Relaxed structures: TiCo3

Hydrostatic pressure was applied to TiCo3. The atoms and the lattice relaxed at each pressure.

TiCo3 (Pm-3m), at 8 GPa, spin-polarized, relaxed in PBEsol (GPAW):
{"group": "Pm-3m", "cell": {"a": 3.497}, "sites": [["Co", "3c", 0, 0.5, 0.5], ["Ti", "1a", 0, 0, 0]]}

TiCo3 (Pm-3m), at 16 GPa, spin-polarized, relaxed in PBEsol (GPAW):
{"group": "Pm-3m", "cell": {"a": 3.465}, "sites": [["Co", "3c", 0, 0.5, 0.5], ["Ti", "1a", 0, 0, 0]]}
